Relaxed structures: Sc3AsS2

In Sc3AsS2, one As atom in 4 was replaced by Si, P or Sb. All runs used one cell of 24 atoms, in which the atoms and the lattice relaxed.

Sc3AsS2 (P-3m1), relaxed in PBEsol (VASP):
{"group": "P-3m1", "cell": {"a": 3.71, "c": 9.065}, "sites": [["As", "1b", 0, 0, 0.5], ["S", "2d", "1/3", "2/3", 0.838], ["Sc", "1a", 0, 0, 0], ["Sc", "2d", "1/3", "2/3", 0.3262]]}

Sc3AsS2 (P-3m1), relaxed in SOGGA (VASP):
{"group": "P-3m1", "cell": {"a": 3.697, "c": 9.034}, "sites": [["As", "1b", 0, 0, 0.5], ["S", "2d", "1/3", "2/3", 0.838], ["Sc", "1a", 0, 0, 0], ["Sc", "2d", "1/3", "2/3", 0.3257]]}

Sc3AsS2 (P-3m1), relaxed in PBEsol+SOC (our DFT code):
{"group": "P-3m1", "cell": {"a": 3.706, "c": 9.055}, "sites": [["As", "1b", 0, 0, 0.5], ["S", "2d", "1/3", "2/3", 0.838], ["Sc", "1a", 0, 0, 0], ["Sc", "2d", "1/3", "2/3", 0.3262]]}

Sc3AsS2 (P-3m1), relaxed in r2SCAN+SOC (our DFT code):
{"group": "P-3m1", "cell": {"a": 3.752, "c": 9.164}, "sites": [["As", "1b", 0, 0, 0.5], ["S", "2d", "1/3", "2/3", 0.838], ["Sc", "1a", 0, 0, 0], ["Sc", "2d", "1/3", "2/3", 0.3287]]}

Sc3AsS2 (P-3m1), relaxed in HSE06 (our DFT code):
{"group": "P-3m1", "cell": {"a": 3.739, "c": 9.128}, "sites": [["As", "1b", 0, 0, 0.5], ["S", "2d", "1/3", "2/3", 0.1619], ["Sc", "1a", 0, 0, 0], ["Sc", "2d", "1/3", "2/3", 0.672]]}

Sc3AsS2 (P-3m1), relaxed in LDA (CP2K):
{"group": "P-3m1", "cell": {"a": 3.667, "c": 8.965}, "sites": [["As", "1b", 0, 0, 0.5], ["S", "2d", "1/3", "2/3", 0.838], ["Sc", "1a", 0, 0, 0], ["Sc", "2d", "1/3", "2/3", 0.3255]]}

Si substituting for As in Sc3AsS2 (P-3m1), 1 in 4, relaxed in r2SCAN (our DFT code):
{"group": "P-3m1", "cell": {"a": 7.506, "c": 9.178}, "sites": [["As", "3f", 0, 0.5, 0.5], ["S", "2d", "1/3", "2/3", 0.1628], ["S", "6i", 0.1671, 0.3341, 0.8385], ["Sc", "1a", 0, 0, 0], ["Sc", "2d", "1/3", "2/3", 0.6707], ["Sc", "3e", 0, 0.5, 0], ["Sc", "6i", 0.1644, 0.3289, 0.331], ["Si", "1b", 0, 0, 0.5]]}

Si substituting for As in Sc3AsS2 (P-3m1), 1 in 4, relaxed in PBEsol (VASP):
{"group": "P-3m1", "cell": {"a": 7.418, "c": 9.074}, "sites": [["As", "3f", 0, 0.5, 0.5], ["S", "2d", "1/3", "2/3", 0.1632], ["S", "6i", 0.167, 0.3339, 0.8382], ["Sc", "1a", 0, 0, 0], ["Sc", "2d", "1/3", "2/3", 0.6735], ["Sc", "3e", 0, 0.5, 0], ["Sc", "6i", 0.1649, 0.3299, 0.328], ["Si", "1b", 0, 0, 0.5]]}

Si substituting for As in Sc3AsS2 (P-3m1), 1 in 4, relaxed in SOGGA (VASP):
{"group": "P-3m1", "cell": {"a": 7.392, "c": 9.044}, "sites": [["As", "3f", 0, 0.5, 0.5], ["S", "2d", "1/3", "2/3", 0.1633], ["S", "6i", 0.1669, 0.3339, 0.8382], ["Sc", "1a", 0, 0, 0], ["Sc", "2d", "1/3", "2/3", 0.674], ["Sc", "3e", 0, 0.5, 0], ["Sc", "6i", 0.1651, 0.3301, 0.3274], ["Si", "1b", 0, 0, 0.5]]}

Si substituting for As in Sc3AsS2 (P-3m1), 1 in 4, relaxed in PBEsol+SOC (our DFT code):
{"group": "P-3m1", "cell": {"a": 7.41, "c": 9.065}, "sites": [["As", "3f", 0, 0.5, 0.5], ["S", "2d", "1/3", "2/3", 0.1632], ["S", "6i", 0.1669, 0.3339, 0.8382], ["Sc", "1a", 0, 0, 0], ["Sc", "2d", "1/3", "2/3", 0.6734], ["Sc", "3e", 0, 0.5, 0], ["Sc", "6i", 0.165, 0.33, 0.328], ["Si", "1b", 0, 0, 0.5]]}

Si substituting for As in Sc3AsS2 (P-3m1), 1 in 4, relaxed in r2SCAN+SOC (our DFT code):
{"group": "P-3m1", "cell": {"a": 7.505, "c": 9.177}, "sites": [["As", "3f", 0, 0.5, 0.5], ["S", "2d", "1/3", "2/3", 0.1628], ["S", "6i", 0.1671, 0.3342, 0.8385], ["Sc", "1a", 0, 0, 0], ["Sc", "2d", "1/3", "2/3", 0.6709], ["Sc", "3e", 0, 0.5, 0], ["Sc", "6i", 0.1644, 0.3288, 0.3309], ["Si", "1b", 0, 0, 0.5]]}

Si substituting for As in Sc3AsS2 (P-3m1), 1 in 4, relaxed in HSE06 (our DFT code):
{"group": "P-3m1", "cell": {"a": 7.481, "c": 9.139}, "sites": [["As", "3f", 0, 0.5, 0.5], ["S", "2d", "1/3", "2/3", 0.163], ["S", "6i", 0.1671, 0.3342, 0.8386], ["Sc", "1a", 0, 0, 0], ["Sc", "2d", "1/3", "2/3", 0.6714], ["Sc", "3e", 0, 0.5, 0], ["Sc", "6i", 0.1643, 0.3286, 0.3306], ["Si", "1b", 0, 0, 0.5]]}

Si substituting for As in Sc3AsS2 (P-3m1), 1 in 4, relaxed in LDA (CP2K):
{"group": "P-3m1", "cell": {"a": 7.33, "c": 8.975}, "sites": [["As", "3f", 0, 0.5, 0.5], ["S", "2d", "1/3", "2/3", 0.1632], ["S", "6i", 0.1669, 0.3338, 0.8381], ["Sc", "1a", 0, 0, 0], ["Sc", "2d", "1/3", "2/3", 0.6741], ["Sc", "3e", 0, 0.5, 0], ["Sc", "6i", 0.1653, 0.3305, 0.3273], ["Si", "1b", 0, 0, 0.5]]}

P substituting for As in Sc3AsS2 (P-3m1), 1 in 4, relaxed in r2SCAN (our DFT code):
{"group": "P-3m1", "cell": {"a": 7.486, "c": 9.146}, "sites": [["As", "3f", 0, 0.5, 0.5], ["P", "1b", 0, 0, 0.5], ["S", "2d", "1/3", "2/3", 0.1641], ["S", "6i", 0.1667, 0.3334, 0.8379], ["Sc", "1a", 0, 0, 0], ["Sc", "2d", "1/3", "2/3", 0.6712], ["Sc", "3e", 0, 0.5, 0], ["Sc", "6i", 0.1633, 0.3267, 0.3324]]}

P substituting for As in Sc3AsS2 (P-3m1), 1 in 4, relaxed in PBEsol (VASP):
{"group": "P-3m1", "cell": {"a": 7.402, "c": 9.044}, "sites": [["As", "3f", 0, 0.5, 0.5], ["P", "1b", 0, 0, 0.5], ["S", "2d", "1/3", "2/3", 0.1647], ["S", "6i", 0.1667, 0.3334, 0.8379], ["Sc", "1a", 0, 0, 0], ["Sc", "2d", "1/3", "2/3", 0.6736], ["Sc", "3e", 0, 0.5, 0], ["Sc", "6i", 0.1632, 0.3265, 0.3302]]}

P substituting for As in Sc3AsS2 (P-3m1), 1 in 4, relaxed in SOGGA (VASP):
{"group": "P-3m1", "cell": {"a": 7.376, "c": 9.012}, "sites": [["As", "3f", 0, 0.5, 0.5], ["P", "1b", 0, 0, 0.5], ["S", "2d", "1/3", "2/3", 0.1649], ["S", "6i", 0.1667, 0.3334, 0.8379], ["Sc", "1a", 0, 0, 0], ["Sc", "2d", "1/3", "2/3", 0.6741], ["Sc", "3e", 0, 0.5, 0], ["Sc", "6i", 0.1633, 0.3265, 0.3296]]}

P substituting for As in Sc3AsS2 (P-3m1), 1 in 4, relaxed in PBEsol+SOC (our DFT code):
{"group": "P-3m1", "cell": {"a": 7.394, "c": 9.033}, "sites": [["As", "3f", 0, 0.5, 0.5], ["P", "1b", 0, 0, 0.5], ["S", "2d", "1/3", "2/3", 0.1647], ["S", "6i", 0.1667, 0.3334, 0.8379], ["Sc", "1a", 0, 0, 0], ["Sc", "2d", "1/3", "2/3", 0.6736], ["Sc", "3e", 0, 0.5, 0], ["Sc", "6i", 0.1633, 0.3266, 0.3301]]}

P substituting for As in Sc3AsS2 (P-3m1), 1 in 4, relaxed in r2SCAN+SOC (our DFT code):
{"group": "P-3m1", "cell": {"a": 7.485, "c": 9.145}, "sites": [["As", "3f", 0, 0.5, 0.5], ["P", "1b", 0, 0, 0.5], ["S", "2d", "1/3", "2/3", 0.1641], ["S", "6i", 0.1667, 0.3334, 0.8379], ["Sc", "1a", 0, 0, 0], ["Sc", "2d", "1/3", "2/3", 0.6712], ["Sc", "3e", 0, 0.5, 0], ["Sc", "6i", 0.1633, 0.3267, 0.3323]]}

P substituting for As in Sc3AsS2 (P-3m1), 1 in 4, relaxed in HSE06 (our DFT code):
{"group": "P-3m1", "cell": {"a": 7.458, "c": 9.109}, "sites": [["As", "3f", 0, 0.5, 0.5], ["P", "1b", 0, 0, 0.5], ["S", "2d", "1/3", "2/3", 0.1642], ["S", "6i", 0.1667, 0.3335, 0.838], ["Sc", "1a", 0, 0, 0], ["Sc", "2d", "1/3", "2/3", 0.6718], ["Sc", "3e", 0, 0.5, 0], ["Sc", "6i", 0.1631, 0.3263, 0.3318]]}

P substituting for As in Sc3AsS2 (P-3m1), 1 in 4, relaxed in LDA (CP2K):
{"group": "P-3m1", "cell": {"a": 7.318, "c": 8.939}, "sites": [["As", "3f", 0, 0.5, 0.5], ["P", "1b", 0, 0, 0.5], ["S", "2d", "1/3", "2/3", 0.1647], ["S", "6i", 0.1667, 0.3333, 0.8378], ["Sc", "1a", 0, 0, 0], ["Sc", "2d", "1/3", "2/3", 0.6743], ["Sc", "3e", 0, 0.5, 0], ["Sc", "6i", 0.1636, 0.3272, 0.3292]]}

Sb substituting for As in Sc3AsS2 (P-3m1), 1 in 4, relaxed in r2SCAN (our DFT code):
{"group": "P-3m1", "cell": {"a": 7.552, "c": 9.23}, "sites": [["As", "3f", 0, 0.5, 0.5], ["S", "2d", "1/3", "2/3", 0.1559], ["S", "6i", 0.1668, 0.3336, 0.8387], ["Sb", "1b", 0, 0, 0.5], ["Sc", "1a", 0, 0, 0], ["Sc", "2d", "1/3", "2/3", 0.6708], ["Sc", "3e", 0, 0.5, 0], ["Sc", "6i", 0.1731, 0.3463, 0.3209]]}

Sb substituting for As in Sc3AsS2 (P-3m1), 1 in 4, relaxed in PBEsol (VASP):
{"group": "P-3m1", "cell": {"a": 7.463, "c": 9.132}, "sites": [["As", "3f", 0, 0.5, 0.5], ["S", "2d", "1/3", "2/3", 0.1551], ["S", "6i", 0.1667, 0.3334, 0.8385], ["Sb", "1b", 0, 0, 0.5], ["Sc", "1a", 0, 0, 0], ["Sc", "2d", "1/3", "2/3", 0.6737], ["Sc", "3e", 0, 0.5, 0], ["Sc", "6i", 0.1731, 0.3462, 0.318]]}

Sb substituting for As in Sc3AsS2 (P-3m1), 1 in 4, relaxed in SOGGA (VASP):
{"group": "P-3m1", "cell": {"a": 7.435, "c": 9.102}, "sites": [["As", "3f", 0, 0.5, 0.5], ["S", "2d", "1/3", "2/3", 0.1549], ["S", "6i", 0.1667, 0.3334, 0.8384], ["Sb", "1b", 0, 0, 0.5], ["Sc", "1a", 0, 0, 0], ["Sc", "2d", "1/3", "2/3", 0.6744], ["Sc", "3e", 0, 0.5, 0], ["Sc", "6i", 0.1731, 0.3462, 0.3174]]}

Sb substituting for As in Sc3AsS2 (P-3m1), 1 in 4, relaxed in PBEsol+SOC (our DFT code):
{"group": "P-3m1", "cell": {"a": 7.454, "c": 9.122}, "sites": [["As", "3f", 0, 0.5, 0.5], ["S", "2d", "1/3", "2/3", 0.1552], ["S", "6i", 0.1667, 0.3334, 0.8384], ["Sb", "1b", 0, 0, 0.5], ["Sc", "1a", 0, 0, 0], ["Sc", "2d", "1/3", "2/3", 0.6737], ["Sc", "3e", 0, 0.5, 0], ["Sc", "6i", 0.1731, 0.3462, 0.318]]}

Sb substituting for As in Sc3AsS2 (P-3m1), 1 in 4, relaxed in r2SCAN+SOC (our DFT code):
{"group": "P-3m1", "cell": {"a": 7.552, "c": 9.224}, "sites": [["As", "3f", 0, 0.5, 0.5], ["S", "2d", "1/3", "2/3", 0.156], ["S", "6i", 0.1668, 0.3337, 0.8386], ["Sb", "1b", 0, 0, 0.5], ["Sc", "1a", 0, 0, 0], ["Sc", "2d", "1/3", "2/3", 0.6708], ["Sc", "3e", 0, 0.5, 0], ["Sc", "6i", 0.1731, 0.3462, 0.3209]]}

Sb substituting for As in Sc3AsS2 (P-3m1), 1 in 4, relaxed in HSE06 (our DFT code):
{"group": "P-3m1", "cell": {"a": 7.525, "c": 9.189}, "sites": [["As", "3f", 0, 0.5, 0.5], ["S", "2d", "1/3", "2/3", 0.1557], ["S", "6i", 0.1667, 0.3334, 0.8386], ["Sb", "1b", 0, 0, 0.5], ["Sc", "1a", 0, 0, 0], ["Sc", "2d", "1/3", "2/3", 0.6716], ["Sc", "3e", 0, 0.5, 0], ["Sc", "6i", 0.1732, 0.3463, 0.3202]]}

Sb substituting for As in Sc3AsS2 (P-3m1), 1 in 4, relaxed in LDA (CP2K):
{"group": "P-3m1", "cell": {"a": 7.376, "c": 9.031}, "sites": [["As", "3f", 0, 0.5, 0.5], ["S", "2d", "1/3", "2/3", 0.1553], ["S", "6i", 0.1667, 0.3335, 0.8384], ["Sb", "1b", 0, 0, 0.5], ["Sc", "1a", 0, 0, 0], ["Sc", "2d", "1/3", "2/3", 0.6744], ["Sc", "3e", 0, 0.5, 0], ["Sc", "6i", 0.1729, 0.3458, 0.3175]]}
